Relaxed structures: Pb2Sn2S3Te

In Pb2Sn2S3Te, a fraction x of the S atoms was replaced by Se. Every composition used one cell of 8 atoms with 3 of these sites, and the atoms and the lattice relaxed.

Pb2Sn2S3Te (Amm2), relaxed in r2SCAN+rVV10+SOC:
{"group": "Amm2", "cell": {"a": 8.513, "b": 4.213, "c": 11.914}, "sites": [["Pb", "2a", 0, 0, 0.1238], ["Pb", "2b", 0.5, 0, 0.1181], ["S", "2b", 0.5, 0, 0.3469], ["S", "4c", 0.253, 0, 0.6519], ["Sn", "4c", 0.2732, 0, 0.8644], ["Te", "2a", 0, 0, 0.3785]]}

Pb2Sn2SeS2Te (Amm2), relaxed in rVV10:
{"group": "Amm2", "cell": {"a": 8.822, "b": 4.322, "c": 12.11}, "sites": [["Pb", "2a", 0, 0, 0.1217], ["Pb", "2b", 0.5, 0, 0.1196], ["S", "4c", 0.2517, 0, 0.6474], ["Se", "2b", 0.5, 0, 0.3605], ["Sn", "4c", 0.2637, 0, 0.8618], ["Te", "2a", 0, 0, 0.3797]]}

Pb2Sn2SeS2Te (Amm2), relaxed in r2SCAN+rVV10+SOC:
{"group": "Amm2", "cell": {"a": 8.611, "b": 4.269, "c": 11.902}, "sites": [["Pb", "2a", 0, 0, 0.1224], ["Pb", "2b", 0.5, 0, 0.1185], ["S", "4c", 0.252, 0, 0.6499], ["Se", "2b", 0.5, 0, 0.3571], ["Sn", "4c", 0.2642, 0, 0.8628], ["Te", "2a", 0, 0, 0.3765]]}

Pb2Sn2Se2STe (Amm2), relaxed in rVV10:
{"group": "Amm2", "cell": {"a": 8.9, "b": 4.346, "c": 12.263}, "sites": [["Pb", "2a", 0, 0, 0.1234], ["Pb", "2b", 0.5, 0, 0.1232], ["S", "2b", 0.5, 0, 0.3502], ["Se", "4c", 0.2516, 0, 0.6446], ["Sn", "4c", 0.2732, 0, 0.8673], ["Te", "2a", 0, 0, 0.3794]]}

Pb2Sn2Se2STe (Amm2), relaxed in r2SCAN+rVV10+SOC:
{"group": "Amm2", "cell": {"a": 8.681, "b": 4.283, "c": 12.066}, "sites": [["Pb", "2a", 0, 0, 0.1242], ["Pb", "2b", 0.5, 0, 0.1213], ["S", "2b", 0.5, 0, 0.3475], ["Se", "4c", 0.2522, 0, 0.6474], ["Sn", "4c", 0.2735, 0, 0.868], ["Te", "2a", 0, 0, 0.3762]]}

Pb2Sn2Se3Te (Amm2), relaxed in rVV10:
{"group": "Amm2", "cell": {"a": 8.992, "b": 4.392, "c": 12.281}, "sites": [["Pb", "2a", 0, 0, 0.1227], ["Pb", "2b", 0.5, 0, 0.1228], ["Se", "2b", 0.5, 0, 0.3604], ["Se", "4c", 0.2511, 0, 0.6427], ["Sn", "4c", 0.2639, 0, 0.8657], ["Te", "2a", 0, 0, 0.3772]]}

Pb2Sn2Se3Te (Amm2), relaxed in r2SCAN+rVV10+SOC:
{"group": "Amm2", "cell": {"a": 8.767, "b": 4.332, "c": 12.078}, "sites": [["Pb", "2a", 0, 0, 0.1234], ["Pb", "2b", 0.5, 0, 0.1213], ["Se", "2b", 0.5, 0, 0.3567], ["Se", "4c", 0.2514, 0, 0.6456], ["Sn", "4c", 0.2644, 0, 0.8666], ["Te", "2a", 0, 0, 0.3742]]}
